Crystal record: ZrRuCo4 (F-43m)

The starting structure is a calculated one from the Alexandria database (agm003199626).

VASP relaxed the cell in PBEsol, with PBE PAW potentials (Co, Zr_sv, Ru_pv), a 450 eV cutoff, Gaussian smearing of 0.1 eV. That geometry also served for r2SCAN (VASP) and LDA (GPAW). A copy was also relaxed with the machine-learned potential SevenNet-0.

Computing times, on virtual CPUs of a shared Intel Xeon server
Method | k-points | One run
PBEsol (VASP) | 10×10×10 | not given
LDA (GPAW) | 10×10×10 | 4.4 min on 2 CPUs
r2SCAN (VASP) | 10×10×10 | not given
SevenNet-0 | n/a | under 1 s on 1 CPU
PBEsol+DMFT (w2dynamics) | 12×12×12 | not given
One run is the wall time to compute the 6-atom cell from scratch, at fixed geometry with those k-points, plus any analysis of its bands, orbitals and charges, which differs between methods. DMFT's k-points and times are for primitive cells, which can have fewer atoms, and one run covers its bands and all the iterations of its loop.

The density of states is a broadened average over interpolated bands, and can be 20% or more from the value at the Fermi level itself. Bulk ZrRuCo4 was computed with parallel spins. At its relaxed geometry under PBEsol, one antiparallel start ends about 95 meV per magnetic atom higher, and no other order was tried.

Cubic, F-43m (No. 216), with a = 6.685 Å
Co 16e (0.125, 0.125, 0.625)
Zr 4a (0, 0, 0)
Ru 4c (1/4, 1/4, 1/4)

Property | Method and value
Formation energy (eV/atom) | PBEsol gives −0.157, SevenNet-0 gives −0.191
Spin moment per atom (μB) | PBEsol gives 1.06, r2SCAN gives 1.23, LDA gives 1.01
Volume per atom (Å³) | PBEsol gives 12.45, SevenNet-0 gives 12.79
Bulk modulus (GPa) | SevenNet-0 gives 182
Density of states at E_F (states/eV per atom) | PBEsol gives 1.12, r2SCAN gives 0.96, LDA gives 1.27

It has no band gap in PBEsol, and the states at the Fermi level are mainly Co d. Dynamical mean-field theory (PBEsol+DMFT in w2dynamics; U = 7.3 eV and J = 0.88 eV on Co d; U = 4.7 eV and J = 0.62 eV on Ru d) describes the paramagnet at 600 K. Such results depend on U and J. The paramagnet is a Fermi liquid. It has a mass enhancement of 1.7 and no large unscreened d moment.

At 0 K, SevenNet-0 finds no imaginary vibration in a supercell of 48 atoms.